Relaxed structures from a DFT study of Pb on La's site in La2O3 (P-3m1)

They can include metastable forms and reference structures, such as a clean host or a free molecule. Learned potentials proposed many of the starting structures, and made any amorphous part.

A periodic cell (La23O36Pb, charge +1), relaxed in r2SCAN:
60
Lattice="7.8705 0 -6.1266 -3.9353 6.8161 -6.1266 3.9353 6.8161 6.1266" pbc="T T T"
O 1.901 5.739 -8.292
O 5.926 5.689 -8.345
La 3.887 4.6 -7.668
La 5.887 7.887 -7.554
La 1.922 7.997 -7.555
O 3.937 9.085 -7.338
O 2.022 3.432 -6.175
O 7.858 0.298 -6.123
O 6.167 3.273 -6.123
O 4.021 6.513 -6.059
O 7.843 6.641 -6.091
O -0.137 6.927 -6.093
O 6.122 10.444 -6.059
Pb 7.872 2.271 -4.872
La 3.937 9.086 -4.682
La 3.998 2.234 -4.617
La 2.042 5.631 -4.637
La 5.958 5.645 -4.6
La -1.964 5.749 -4.62
La -0.057 9.06 -4.599
La 7.88 9.173 -4.637
La 5.907 12.56 -4.6
O -0.008 4.573 -4.069
O 4.013 4.483 -3.952
O 1.984 7.946 -4.024
O 5.905 7.969 -4.023
O 3.917 11.348 -4.024
O 7.884 11.455 -3.956
O 6.189 1.323 -3.844
O 7.892 4.201 -3.845
O -2.268 8.105 -3.846
O 0.002 2.274 -2.352
O 3.935 2.247 -2.216
O 1.998 5.644 -2.201
O 5.99 5.706 -2.163
O 9.819 5.692 -2.217
O -0.018 9 -2.162
O 3.938 9.088 -2.156
O 7.893 9.133 -2.201
O 1.918 12.492 -2.198
La 1.939 1.149 -1.598
La 0.005 4.513 -1.596
La 9.865 7.971 -1.597
La 4.008 4.559 -1.54
La 1.995 7.907 -1.543
La 5.932 7.997 -1.544
La -0.023 11.288 -1.54
La 3.883 11.361 -1.545
La 7.936 4.558 -1.428
O 1.722 3.248 0.001
O 3.933 6.758 -0.048
O 8.04 6.879 0.034
O 1.92 10.255 -0.047
O 5.602 3.487 0.065
La 3.936 9.088 1.42
La 1.906 5.646 1.509
La 5.824 5.643 1.492
O 1.95 7.927 2.061
O 5.933 7.949 2.059
O 3.847 4.508 2.175

A periodic cell (La23O36Pb, charge -1), relaxed in r2SCAN:
60
Lattice="7.8705 0 -6.1266 -3.9353 6.8161 -6.1266 3.9353 6.8161 6.1266" pbc="T T T"
O 1.966 5.671 -8.296
O 5.923 5.691 -8.277
O 3.936 9.089 -8.259
La 3.951 4.525 -7.61
La 1.962 7.932 -7.641
La 5.924 7.957 -7.641
O 5.678 3.512 -6.181
O 0.007 6.785 -6.13
O 3.913 6.799 -6.106
O 5.932 10.213 -6.102
La 3.936 2.273 -4.598
Pb 7.874 2.274 -4.566
La -1.97 5.674 -4.6
La 1.951 5.688 -4.609
La 5.869 5.662 -4.617
La 0.001 9.128 -4.617
La 3.936 9.086 -4.643
La 7.876 9.066 -4.607
La 5.938 12.478 -4.615
O 5.897 7.941 -3.971
O 1.963 7.964 -3.972
O 3.951 11.357 -3.974
O 5.863 1.099 -3.947
O -0.001 4.53 -3.909
O 3.901 4.543 -3.926
O 7.86 4.602 -3.946
O -1.913 7.931 -3.946
O 7.89 11.328 -3.924
O 1.939 5.707 -2.176
O 5.898 5.686 -2.168
O 0.009 9.087 -2.17
O 3.937 9.086 -2.206
O 7.862 9.051 -2.173
O 2.01 12.508 -2.178
O 0.001 2.271 -2.102
O 3.935 2.251 -2.15
O 9.823 5.692 -2.148
La 3.913 4.543 -1.485
La 7.858 4.559 -1.515
La 5.89 7.949 -1.504
La 1.975 7.964 -1.503
La 3.946 11.347 -1.508
La 0.014 11.38 -1.488
La 1.963 1.126 -1.449
La 0.008 4.543 -1.449
La 9.835 7.963 -1.448
O 2.167 3.555 -0.059
O 0.032 13.381 -0.058
O 5.902 3.435 0.02
O 0.025 6.836 -0.004
O 7.842 6.826 -0.005
O 3.935 6.861 0.008
O 2.007 10.199 0.005
O 5.866 10.199 0.008
La 1.973 5.68 1.527
La 5.922 5.691 1.518
La 3.935 9.087 1.533
O 3.954 4.576 2.199
O 1.98 7.955 2.222
O 5.895 7.959 2.218

A periodic cell (La23O36Pb, atomic moments summing to 0.9 μB), relaxed in r2SCAN:
60
Lattice="7.8705 0 -6.1266 -3.9353 6.8161 -6.1266 3.9353 6.8161 6.1266" pbc="T T T"
O 1.961 5.704 -8.3
O 5.922 5.714 -8.303
O 3.936 9.089 -8.27
La 3.951 4.537 -7.622
La 1.968 7.95 -7.603
La 5.905 7.953 -7.6
O 5.754 3.502 -6.206
O 1.969 3.405 -6.114
O 0.003 6.811 -6.094
O 3.941 6.822 -6.108
O 7.875 6.82 -6.094
O 1.971 10.216 -6.109
O 5.896 10.225 -6.104
La 3.927 2.284 -4.612
La -1.974 5.665 -4.609
La 1.952 5.684 -4.6
La 5.88 5.671 -4.614
La 0.003 9.111 -4.613
La 3.936 9.086 -4.605
La 7.878 9.07 -4.601
La 5.924 12.481 -4.613
Pb 7.873 2.272 -4.494
O 5.966 1.167 -3.987
O 7.87 4.474 -3.985
O 5.899 7.94 -3.95
O -2.026 7.987 -3.984
O 1.961 7.963 -3.951
O 3.95 11.36 -3.951
O -0.008 4.535 -3.927
O 3.92 4.546 -3.937
O 7.878 11.344 -3.936
O 3.957 2.241 -2.18
O 1.947 5.697 -2.167
O 5.929 5.673 -2.173
O 9.803 5.677 -2.178
O -0.017 9.07 -2.173
O 3.937 9.087 -2.165
O 7.868 9.063 -2.166
O 1.994 12.506 -2.168
O 0.001 2.271 -2.14
La 1.962 1.143 -1.458
La -0.003 4.533 -1.457
La 3.924 4.537 -1.498
La 7.87 4.545 -1.474
La 5.902 7.945 -1.498
La 1.965 7.956 -1.498
La 9.85 7.955 -1.457
La 0.002 11.376 -1.496
La 3.944 11.36 -1.501
O 2.124 3.491 -0.082
O 0.001 13.456 -0.081
O 3.933 6.818 0.014
O 7.868 6.816 0.03
O 1.971 10.225 0.011
La 1.984 5.681 1.516
La 5.919 5.692 1.526
La 3.937 9.087 1.521
O 3.947 4.556 2.189
O 1.981 7.948 2.201
O 5.902 7.963 2.197

A periodic cell (La23O36Pb, atomic moments summing to 0.9 μB), relaxed in r2SCAN:
60
Lattice="7.8705 0 -6.1266 -3.9353 6.8161 -6.1266 3.9353 6.8161 6.1266" pbc="T T T"
O 1.936 5.703 -8.296
O 5.939 5.721 -8.334
La 3.948 4.548 -7.633
La 1.929 7.945 -7.58
La 5.931 7.923 -7.579
O 3.937 9.087 -7.443
O 5.845 3.44 -6.225
O 7.859 6.71 -6.109
O -0.084 6.878 -6.108
O 3.98 6.535 -6.042
O 6.124 10.399 -6.041
Pb 7.873 2.273 -4.856
La 3.936 9.086 -4.717
La 3.973 2.239 -4.619
La 2.012 5.65 -4.643
La 5.897 5.636 -4.611
La -1.96 5.726 -4.618
La -0.035 9.114 -4.61
La 7.88 9.139 -4.643
La 5.946 12.513 -4.61
O -0.005 4.549 -3.997
O 1.982 7.966 -4.035
O 5.887 7.957 -4.034
O 3.942 11.34 -4.035
O 6.101 1.245 -3.883
O 7.869 4.317 -3.881
O 3.95 4.483 -3.926
O -2.16 8.066 -3.882
O 7.915 11.4 -3.924
O 3.953 2.222 -2.208
O 0 2.273 -2.224
O 1.964 5.701 -2.219
O 5.939 5.697 -2.17
O 9.788 5.689 -2.208
O -0.001 9.049 -2.17
O 3.938 9.086 -2.203
O 7.857 9.076 -2.219
O 1.989 12.489 -2.218
La 1.964 1.129 -1.548
La 0.007 4.543 -1.547
La 3.935 4.533 -1.51
La 7.883 4.581 -1.452
La 1.989 7.944 -1.541
La 5.901 7.971 -1.541
La 9.836 7.96 -1.547
La 3.922 11.345 -1.545
La -0.007 11.367 -1.506
O 2.024 3.444 -0.102
O 3.912 6.808 -0.023
O 7.969 6.859 0.016
O 1.975 10.249 -0.026
O 5.925 10.205 -0.025
O 5.64 3.515 0.083
La 1.922 5.662 1.508
La 5.859 5.659 1.484
La 3.936 9.087 1.465
O 1.967 7.94 2.132
O 5.913 7.956 2.131
O 3.878 4.561 2.203
O 3.94 6.75 6.027

A periodic cell (La23O36Pb, atomic moments summing to 0.9 μB), relaxed in r2SCAN:
60
Lattice="7.8705 0 -6.1266 -3.9353 6.8161 -6.1266 3.9353 6.8161 6.1266" pbc="T T T"
O 1.956 5.69 -8.274
O 5.952 5.708 -8.29
O 3.956 9.074 -7.781
La 3.965 4.536 -7.609
La 1.973 7.939 -7.562
La 5.927 7.929 -7.558
O 5.82 3.445 -6.202
O 7.903 6.737 -6.063
O -0.043 6.83 -6.061
O 3.973 6.637 -6.037
O 6.052 10.321 -6.037
Pb 7.894 2.233 -4.72
La 3.972 2.243 -4.59
La 5.909 5.635 -4.586
La -1.939 5.694 -4.583
La 2.004 5.654 -4.595
La -0.002 9.102 -4.582
La 3.953 9.076 -4.641
La 7.892 9.102 -4.598
La 5.947 12.489 -4.581
O 5.906 7.936 -3.988
O 1.992 7.956 -3.979
O 3.958 11.336 -3.977
O 6.077 1.207 -3.893
O 7.889 4.348 -3.908
O 0.01 4.533 -3.943
O 3.958 4.498 -3.907
O -2.095 8.03 -3.887
O 7.919 11.374 -3.913
O 3.977 2.216 -2.172
O 0.015 2.264 -2.168
O 1.98 5.686 -2.169
O 5.958 5.676 -2.15
O 9.811 5.677 -2.164
O 3.954 9.075 -2.181
O 7.871 9.066 -2.179
O 1.997 12.484 -2.163
O 0.01 9.049 -2.137
La 1.978 1.132 -1.494
La 0.024 4.524 -1.489
La 3.952 4.518 -1.482
La 1.999 7.934 -1.506
La 5.918 7.952 -1.511
La 9.857 7.959 -1.495
La 3.939 11.34 -1.505
La 0.008 11.355 -1.483
La 7.897 4.54 -1.439
O 2.089 3.432 -0.075
O 0.013 13.567 -0.05
O 3.946 6.802 0.013
O 1.991 10.223 0.008
O 5.921 10.201 0.012
O 5.767 3.466 0.095
O 7.94 6.849 0.07
La 1.961 5.662 1.54
La 5.896 5.662 1.534
La 3.955 9.08 1.521
O 3.918 4.545 2.226
O 1.988 7.935 2.18
O 5.924 7.948 2.183

A periodic cell (La23O36Pb, charge -1), relaxed in r2SCAN:
60
Lattice="7.8705 0 -6.1266 -3.9353 6.8161 -6.1266 3.9353 6.8161 6.1266" pbc="T T T"
O 1.941 5.674 -8.31
O 5.937 5.703 -8.299
La 3.949 4.527 -7.622
La 1.928 7.918 -7.617
La 5.956 7.936 -7.616
O 3.937 9.088 -7.617
O 5.697 3.484 -6.209
O -0.054 6.827 -6.134
O 3.923 6.582 -6.048
O 6.112 10.329 -6.046
Pb 7.874 2.274 -4.82
La 3.935 9.086 -4.746
La 3.967 2.249 -4.607
La 5.872 5.629 -4.627
La -1.967 5.717 -4.604
La 1.986 5.666 -4.641
La -0.027 9.142 -4.626
La 7.876 9.108 -4.641
La 5.967 12.496 -4.625
O 5.88 7.948 -4.051
O 1.976 7.976 -4.051
O 3.954 11.34 -4.053
O 5.98 1.169 -3.894
O -0.008 4.538 -3.949
O 3.914 4.497 -3.92
O 7.86 4.463 -3.891
O -2.029 8.002 -3.892
O 7.922 11.36 -3.916
O 3.937 9.087 -2.257
O 3.939 2.232 -2.175
O 1.944 5.72 -2.22
O 5.91 5.708 -2.184
O 9.804 5.697 -2.172
O 7.848 9.046 -2.219
O 0.023 9.067 -2.183
O 2.018 12.498 -2.219
O 0.001 2.27 -2.143
La 3.935 11.328 -1.553
La 1.969 1.12 -1.51
La 3.918 4.542 -1.497
La 0.015 4.551 -1.51
La 7.858 4.597 -1.489
La 1.999 7.963 -1.548
La 5.878 7.969 -1.549
La 9.825 7.961 -1.509
La 0.011 11.38 -1.495
O 2.139 3.551 -0.085
O 0.04 13.412 -0.082
O 0.019 6.76 -0.009
O 3.928 6.869 -0.024
O 7.907 6.858 -0.011
O 2.021 10.204 -0.028
O 5.861 10.188 -0.027
O 5.708 3.538 0.077
La 1.933 5.663 1.522
La 5.887 5.672 1.486
La 3.936 9.087 1.502
O 3.908 4.587 2.209
O 1.976 7.945 2.18
O 5.905 7.961 2.178

A periodic cell (La47O72Pb, charge +1), relaxed in r2SCAN:
120
Lattice="-11.8058 -6.8161 0 0 -13.6322 0 -7.8705 0 12.2532" pbc="T T T"
O -11.801 -20.164 0.03
O -10.085 -17.178 0.03
O -1.726 -10.37 0.031
O -11.815 -13.756 0.117
O -3.825 -13.578 0.116
O -7.974 -6.747 0.116
Pb -11.806 -18.177 1.274
La -9.89 -14.796 1.533
La -5.898 -14.772 1.505
La -11.812 -11.363 1.505
La -7.87 -11.36 1.526
La -3.885 -11.39 1.534
La -1.924 -7.975 1.526
La -9.839 -7.894 1.534
La -5.903 -7.945 1.504
La -7.911 -4.571 1.526
La -3.936 -4.544 1.509
La -1.971 -1.087 1.525
O -7.903 -15.919 2.091
O -11.803 -9.053 2.09
O -3.907 -9.109 2.091
O -9.839 -12.517 2.159
O -5.884 -12.487 2.158
O -7.888 -9.075 2.16
O -5.923 -5.671 2.156
O -1.965 -5.702 2.155
O -3.918 -2.258 2.156
O -11.808 -16.223 2.272
O -1.691 -12.341 2.272
O -10.112 -5.519 2.272
O -13.741 -14.774 3.908
O -9.88 -14.774 3.923
O -5.906 -14.772 3.922
O -11.807 -11.355 3.921
O -3.91 -11.393 3.923
O -5.899 -7.952 3.922
O -13.786 -7.92 3.909
O -9.824 -7.913 3.924
O -7.893 -4.569 3.909
O -3.935 -4.544 3.946
O -7.871 -11.36 3.979
La -7.877 -15.91 4.61
La -13.772 -12.499 4.606
La -9.858 -12.5 4.609
La -5.89 -12.511 4.609
La -11.809 -9.079 4.609
La -7.865 -9.068 4.609
La -3.927 -9.089 4.609
La -5.905 -5.679 4.606
La -3.934 -2.271 4.607
La -13.786 -19.332 4.7
La -11.819 -15.883 4.7
La -9.816 -5.68 4.7
O -11.807 -18.176 4.896
O -7.872 -13.686 6.116
O -15.727 -13.638 6.115
O -11.834 -13.629 6.094
O -13.774 -10.21 6.114
O -9.886 -10.196 6.116
O -5.856 -10.197 6.117
O -7.855 -6.794 6.093
O -5.915 -3.417 6.115
O -3.926 -0.024 6.093
O -14.018 -16.875 6.209
O -11.827 -7.109 6.209
O -9.574 -3.279 6.208
La -15.74 -11.359 7.647
La -7.871 -11.36 7.588
La -11.807 -4.544 7.576
La -15.747 -18.105 7.652
La -13.783 -14.761 7.653
La -9.775 -14.8 7.653
La -11.814 -11.364 7.653
La -13.776 -7.963 7.652
La -9.898 -7.99 7.652
La -5.904 -7.944 7.653
La -7.861 -4.54 7.653
La -5.897 -1.139 7.652
O -11.785 -15.925 8.256
O -13.776 -12.473 8.33
O -9.847 -12.502 8.254
O -5.894 -12.5 8.254
O -15.76 -9.101 8.328
O -7.873 -9.077 8.254
O -13.767 -5.651 8.255
O -9.868 -5.687 8.255
O -5.882 -5.689 8.329
O -15.75 -15.844 8.393
O -11.854 -9.125 8.392
O -7.815 -2.295 8.392
O -7.871 -11.36 9.961
O -15.752 -18.133 10.122
O -17.714 -14.788 10.142
O -13.723 -14.752 10.138
O -9.798 -14.781 10.122
O -15.743 -11.359 10.11
O -11.787 -11.353 10.142
O -9.871 -7.981 10.123
O -17.726 -7.939 10.141
O -13.814 -7.915 10.137
O -7.882 -4.596 10.137
O -11.807 -4.544 10.08
La -17.733 -19.288 10.705
La -11.763 -15.928 10.742
La -9.806 -12.489 10.706
La -7.88 -9.12 10.704
La -9.882 -5.705 10.741
La -13.777 -5.63 10.742
La -15.687 -15.851 10.768
La -17.682 -12.519 10.771
La -13.769 -12.46 10.771
La -15.775 -9.1 10.771
La -11.88 -9.066 10.768
La -7.854 -2.345 10.767
O -15.744 -13.63 12.248
O -17.706 -10.223 12.249
O -13.775 -10.226 12.249
O -11.806 -6.799 12.246
O -13.758 -3.417 12.247
O -9.855 -3.417 12.247

A periodic cell (La47O72Pb, charge -1), relaxed in r2SCAN:
120
Lattice="-11.8058 -6.8161 0 0 -13.6322 0 -7.8705 0 12.2532" pbc="T T T"
La -9.818 -14.786 1.509
La -5.887 -14.76 1.51
La -11.805 -11.376 1.512
La -7.87 -11.361 1.498
La -3.928 -11.334 1.508
La -9.862 -7.959 1.509
La -1.985 -7.968 1.512
La -5.916 -7.944 1.511
La -7.874 -4.519 1.512
La -3.935 -4.544 1.501
La -1.944 -1.142 1.51
Pb -11.804 -18.175 1.562
O -7.839 -15.889 2.208
O -11.805 -15.843 2.178
O -9.833 -12.503 2.165
O -5.898 -12.489 2.163
O -2.018 -12.525 2.176
O -11.807 -9.12 2.209
O -7.877 -9.089 2.164
O -3.962 -9.069 2.21
O -9.785 -5.71 2.177
O -5.905 -5.673 2.168
O -1.971 -5.685 2.169
O -3.926 -2.273 2.168
O -7.87 -11.36 3.942
O -11.805 -18.175 3.971
O -13.782 -14.768 3.977
O -9.824 -14.769 3.972
O -5.885 -14.755 3.965
O -11.803 -11.379 3.966
O -3.94 -11.345 3.972
O -13.768 -7.957 3.974
O -9.847 -7.963 3.973
O -5.921 -7.942 3.966
O -7.866 -4.534 3.976
O -3.935 -4.543 3.952
La -13.777 -19.309 4.605
La -11.802 -15.9 4.605
La -7.857 -15.896 4.63
La -13.777 -12.497 4.617
La -9.828 -12.498 4.615
La -5.904 -12.486 4.614
La -11.809 -9.101 4.633
La -7.878 -9.094 4.614
La -3.947 -9.078 4.633
La -9.837 -5.683 4.605
La -5.902 -5.674 4.616
La -3.93 -2.274 4.617
O -13.771 -17.038 6.127
O -11.794 -13.629 6.136
O -7.862 -13.61 6.126
O -3.942 -13.622 6.136
O -13.777 -10.233 6.115
O -9.821 -10.239 6.127
O -5.925 -10.228 6.127
O -11.808 -6.815 6.126
O -7.874 -6.826 6.135
O -3.941 -6.807 6.115
O -9.837 -3.409 6.127
O -5.892 -3.405 6.115
La -15.745 -18.183 7.637
La -13.772 -14.774 7.626
La -9.842 -14.761 7.636
La -15.741 -11.36 7.627
La -11.797 -11.373 7.636
La -9.829 -7.95 7.636
La -5.918 -7.95 7.636
La -13.768 -7.948 7.626
La -11.807 -4.543 7.618
La -7.877 -4.54 7.626
La -5.893 -1.122 7.637
La -7.87 -11.359 7.656
O -15.749 -15.904 8.268
O -11.805 -15.907 8.281
O -13.777 -12.499 8.277
O -9.826 -12.492 8.319
O -5.912 -12.487 8.32
O -15.735 -9.09 8.278
O -11.8 -9.094 8.269
O -7.872 -9.1 8.32
O -13.77 -5.678 8.282
O -9.841 -5.676 8.28
O -5.904 -5.673 8.277
O -7.866 -2.263 8.269
O -15.738 -18.196 10.065
O -17.729 -14.752 10.06
O -13.756 -14.76 10.061
O -9.857 -14.759 10.064
O -15.741 -11.359 10.071
O -11.808 -11.385 10.06
O -7.87 -11.36 10.136
O -17.684 -7.941 10.061
O -13.787 -7.941 10.061
O -9.821 -7.937 10.062
O -7.872 -4.561 10.06
O -11.806 -4.544 10.07
La -15.751 -15.906 10.735
La -11.806 -15.902 10.734
La -17.714 -12.494 10.732
La -13.772 -12.502 10.732
La -15.736 -9.084 10.733
La -11.796 -9.094 10.735
La -13.774 -5.681 10.734
La -9.836 -5.679 10.734
La -7.868 -2.262 10.735
La -17.706 -19.314 10.784
La -9.841 -12.497 10.783
La -7.87 -9.084 10.783
O -17.485 -16.904 12.184
O -15.726 -13.623 12.246
O -11.807 -13.633 12.234
O -17.708 -10.242 12.247
O -13.787 -10.215 12.246
O -10.065 -10.096 12.182
O -15.738 -6.818 12.235
O -7.87 -6.813 12.235
O -9.838 -3.424 12.25
O -7.863 -0.261 12.183
O -11.818 -6.806 12.25
O -13.757 -3.4 12.251

A periodic cell (La47O72Pb, atomic moments summing to 0.9 μB), relaxed in r2SCAN:
120
Lattice="-11.8058 -6.8161 0 0 -13.6322 0 -7.8705 0 12.2532" pbc="T T T"
O -5.906 -17.039 0.003
O -11.807 -13.646 0.012
O -7.872 -13.636 0
O -3.924 -13.627 0.011
O -9.841 -10.224 0.001
O -5.901 -10.224 0
O -7.883 -6.81 0.011
O -3.935 -6.821 0.002
O -1.964 -3.407 0.002
La -9.816 -14.779 1.491
La -5.89 -14.763 1.503
La -11.806 -11.375 1.503
La -7.871 -11.361 1.495
La -3.936 -11.339 1.491
La -9.857 -7.964 1.492
La -1.988 -7.964 1.492
La -5.915 -7.947 1.501
La -7.87 -4.522 1.494
La -3.935 -4.545 1.498
La -1.946 -1.148 1.493
Pb -11.805 -18.175 1.611
O -11.804 -15.971 2.128
O -1.909 -12.462 2.126
O -9.896 -5.648 2.128
O -7.855 -15.897 2.181
O -9.834 -12.507 2.16
O -5.896 -12.489 2.159
O -11.805 -9.105 2.181
O -7.881 -9.087 2.159
O -3.95 -9.081 2.18
O -5.909 -5.674 2.16
O -1.971 -5.691 2.161
O -3.923 -2.27 2.16
O -13.759 -14.779 3.938
O -9.851 -14.778 3.938
O -7.872 -11.361 3.941
O -3.921 -11.368 3.937
O -13.77 -7.933 3.939
O -9.84 -7.935 3.938
O -7.886 -4.552 3.939
O -3.935 -4.544 3.946
O -11.805 -18.175 3.959
O -5.896 -14.763 3.952
O -11.805 -11.368 3.952
O -5.91 -7.95 3.95
La -13.77 -19.307 4.627
La -11.805 -15.907 4.63
La -7.867 -15.903 4.617
La -13.774 -12.502 4.608
La -9.835 -12.5 4.607
La -5.902 -12.491 4.606
La -11.805 -9.092 4.617
La -7.876 -9.089 4.606
La -3.939 -9.087 4.617
La -9.841 -5.679 4.63
La -5.904 -5.679 4.606
La -3.928 -2.269 4.606
O -13.763 -17.047 6.112
O -9.85 -17.046 6.111
O -11.801 -13.64 6.12
O -7.875 -13.63 6.108
O -3.933 -13.623 6.119
O -13.773 -10.218 6.103
O -9.834 -10.222 6.108
O -5.904 -10.231 6.109
O -11.807 -6.803 6.111
O -7.878 -6.818 6.12
O -3.93 -6.82 6.103
O -5.907 -3.412 6.103
La -15.752 -18.185 7.64
La -13.778 -14.769 7.63
La -9.842 -14.758 7.639
La -15.742 -11.361 7.621
La -11.799 -11.366 7.631
La -7.871 -11.361 7.645
La -13.773 -7.955 7.629
La -9.827 -7.956 7.638
La -5.913 -7.956 7.631
La -11.808 -4.545 7.643
La -7.868 -4.542 7.628
La -5.902 -1.128 7.631
O -15.746 -15.907 8.277
O -11.81 -15.906 8.285
O -13.778 -12.496 8.277
O -9.833 -12.491 8.3
O -5.912 -12.495 8.301
O -15.741 -9.092 8.276
O -11.803 -9.089 8.277
O -7.869 -9.097 8.3
O -13.773 -5.684 8.285
O -9.837 -5.676 8.283
O -5.9 -5.679 8.277
O -7.872 -2.269 8.276
O -15.741 -18.196 10.068
O -17.725 -14.758 10.065
O -13.765 -14.761 10.075
O -9.856 -14.761 10.068
O -15.742 -11.361 10.073
O -11.809 -11.378 10.064
O -7.872 -11.362 10.097
O -17.692 -7.947 10.065
O -13.785 -7.948 10.075
O -9.823 -7.941 10.067
O -7.869 -4.558 10.074
O -11.807 -4.545 10.085
La -15.753 -15.912 10.729
La -11.804 -15.901 10.736
La -17.708 -12.502 10.73
La -13.771 -12.492 10.73
La -15.746 -9.088 10.73
La -11.795 -9.095 10.728
La -13.779 -5.68 10.736
La -9.837 -5.685 10.735
La -7.87 -2.261 10.728
La -17.724 -19.307 10.777
La -9.826 -12.489 10.775
La -7.871 -9.106 10.775
O -17.561 -16.959 12.166
O -9.984 -10.137 12.165
O -7.873 -0.17 12.165

A periodic cell (La23O36Pb, charge +1), relaxed in r2SCAN:
60
Lattice="7.8705 0 -6.1266 -3.9353 6.8161 -6.1266 3.9353 6.8161 6.1266" pbc="T T T"
O 1.922 5.734 -8.281
O 5.877 5.666 -8.254
O 3.919 9.124 -8.246
La 3.856 4.581 -7.63
La 5.825 7.943 -7.588
La 1.988 8.001 -7.584
O 2.003 3.442 -6.11
O 3.92 6.843 -6.115
O 1.947 10.192 -6.126
O 5.893 10.226 -6.114
O 6.191 3.271 -6.018
O -0.085 6.816 -6.045
O 7.848 6.782 -6.035
La 3.948 2.251 -4.58
Pb 7.856 2.404 -4.58
La 1.948 5.647 -4.579
La -2.02 5.659 -4.602
La 5.938 5.708 -4.581
La -0.062 9.02 -4.587
La 3.918 9.078 -4.552
La 7.875 9.086 -4.57
La 5.905 12.515 -4.602
O 6.113 1.237 -3.996
O -0.033 4.536 -3.969
O 3.982 4.538 -3.971
O -2.24 8.005 -4
O 7.858 4.442 -3.905
O 1.939 7.924 -3.924
O 5.896 7.959 -3.899
O 3.94 11.35 -3.946
O 7.825 11.361 -3.902
O -0.002 2.24 -2.249
O 9.805 5.654 -2.204
O -0.067 8.987 -2.195
O 1.947 12.464 -2.2
O 3.924 2.259 -2.148
O 1.981 5.613 -2.109
O 5.934 5.693 -2.142
O 3.91 9.082 -2.099
O 7.904 9.111 -2.087
La 1.903 1.094 -1.488
La -0.025 4.479 -1.504
La 4.008 4.56 -1.52
La 1.936 7.913 -1.487
La 9.891 7.913 -1.475
La 5.918 7.976 -1.466
La -0.029 11.322 -1.526
La 3.898 11.368 -1.499
La 7.893 4.527 -1.428
O -0.026 13.484 -0.136
O 3.94 6.771 0.009
O 1.878 10.231 0.02
O 1.663 3.234 0.114
O 7.93 6.829 0.08
La 1.952 5.676 1.524
La 5.884 5.663 1.52
La 3.927 9.069 1.501
O 3.899 4.477 2.115
O 5.92 7.946 2.145
O 1.961 7.929 2.163

A periodic cell (La23O36Pb, charge +1), relaxed in r2SCAN:
60
Lattice="7.8705 0 -6.1266 -3.9353 6.8161 -6.1266 3.9353 6.8161 6.1266" pbc="T T T"
O 5.888 5.695 -8.291
O 1.923 5.758 -8.304
O 3.922 9.131 -8.137
La 3.865 4.606 -7.656
La 1.982 8.023 -7.594
La 5.834 7.96 -7.604
O 6.19 3.295 -6.066
O 2.009 3.46 -6.141
O 3.945 6.806 -6.114
O 7.853 6.781 -6.055
O -0.098 6.85 -6.072
O 5.937 10.279 -6.116
Pb 7.856 2.415 -4.657
La 3.953 2.268 -4.605
La -2.011 5.692 -4.631
La 1.965 5.666 -4.614
La 5.936 5.723 -4.602
La -0.059 9.052 -4.609
La 3.927 9.097 -4.588
La 7.877 9.123 -4.604
La 5.91 12.538 -4.627
O 6.135 1.275 -4
O 3.987 4.547 -3.985
O -0.024 4.561 -4.007
O -2.256 8.048 -4.005
O 1.947 7.952 -3.966
O 3.938 11.367 -3.982
O 7.857 4.421 -3.912
O 5.9 7.981 -3.934
O 7.836 11.397 -3.926
O -0.001 2.264 -2.283
O 3.925 2.272 -2.178
O 1.984 5.645 -2.151
O 5.94 5.717 -2.162
O 9.797 5.679 -2.227
O -0.059 9.011 -2.216
O 1.948 12.484 -2.227
O 3.918 9.105 -2.137
O 7.902 9.135 -2.123
La -0.018 4.506 -1.55
La 1.905 1.117 -1.528
La 4.007 4.579 -1.542
La 1.946 7.938 -1.519
La 9.885 7.941 -1.515
La 5.922 8.001 -1.496
La -0.034 11.347 -1.545
La 3.903 11.393 -1.528
La 7.895 4.545 -1.444
O 5.833 3.419 -0.007
O 3.929 6.792 -0.021
O 1.885 10.257 -0.005
O 1.662 3.257 0.073
O 7.944 6.865 0.059
La 1.941 5.699 1.501
La 5.875 5.678 1.495
La 3.925 9.093 1.467
O 3.887 4.506 2.103
O 1.959 7.951 2.135
O 5.92 7.965 2.112
O 3.91 6.712 5.971

A periodic cell (La23O36Pb, charge +1), relaxed in r2SCAN:
60
Lattice="7.8705 0 -6.1266 -3.9353 6.8161 -6.1266 3.9353 6.8161 6.1266" pbc="T T T"
O 1.919 5.785 -8.358
O 5.875 5.723 -8.347
O 3.951 9.109 -8.297
La 3.91 4.561 -7.655
La 5.871 7.934 -7.589
La 1.983 7.999 -7.605
O 5.786 3.539 -6.252
O 2.018 3.461 -6.11
O -0.018 6.827 -6.073
O 3.915 6.847 -6.133
O 7.806 6.783 -6.07
O 1.975 10.173 -6.141
O 5.879 10.259 -6.133
La 3.923 2.317 -4.628
La -2.007 5.652 -4.648
La 1.93 5.654 -4.574
La 5.882 5.681 -4.617
La -0.007 9.024 -4.588
La 3.918 9.092 -4.575
La 7.851 9.09 -4.607
La 5.914 12.525 -4.644
Pb 7.989 2.349 -4.488
O 6.156 1.333 -4.147
O 7.823 4.416 -3.965
O -0.037 4.537 -3.967
O -2.114 7.981 -3.981
O 3.939 11.374 -3.979
O 7.83 11.366 -3.966
O 3.932 4.564 -3.912
O 1.955 7.929 -3.913
O 5.87 7.947 -3.945
O -0.039 2.252 -2.234
O 3.926 2.267 -2.157
O 9.786 5.679 -2.224
O -0.038 9.029 -2.189
O 7.852 9.086 -2.181
O 1.947 12.479 -2.22
O 1.946 5.616 -2.073
O 5.922 5.681 -2.143
O 3.92 9.108 -2.124
La 1.887 1.11 -1.517
La -0.1 4.498 -1.494
La 3.984 4.575 -1.521
La 1.952 7.929 -1.488
La 5.904 7.971 -1.506
La 9.838 7.965 -1.485
La -0.03 11.346 -1.549
La 3.921 11.397 -1.539
La 7.886 4.537 -1.45
O 0.001 13.508 -0.144
O 3.922 6.796 -0.008
O 7.904 6.849 0.044
O 1.91 10.238 -0.003
O 1.584 3.184 0.143
La 1.926 5.7 1.508
La 5.89 5.692 1.504
La 3.909 9.088 1.493
O 3.885 4.5 2.075
O 1.944 7.937 2.139
O 5.905 7.968 2.134
